Relaxed structures: GeSiO4

One point defect at a time was put into GeSiO4: O vacancy (next to 2 Ge and 1 Si); Si vacancy; Ge vacancy. The perfect cell has 24 atoms. Its lattice was held, and the atoms relaxed.

A neutral Si vacancy in GeSiO4 (Cmmm), 24-atom cell, spin-polarized, relaxed in r2SCAN (VASP):
{"group": "Immm", "cell": {"a": 6.047, "b": 6.112, "c": 11.103}, "sites": [["Ge", "4i", 0, 0, 0.1237], ["Ge", "4i", 0, 0, 0.3755], ["O", "4e", 0.2019, 0, 0], ["O", "4f", 0.1978, 0, 0.5], ["O", "8l", 0, 0.3049, 0.1415], ["O", "8l", 0, 0.3148, 0.3767], ["O", "8m", 0.2038, 0, 0.2499], ["Si", "2b", 0, 0.5, 0.5], ["Si", "4j", 0, 0.5, 0.2514]]}
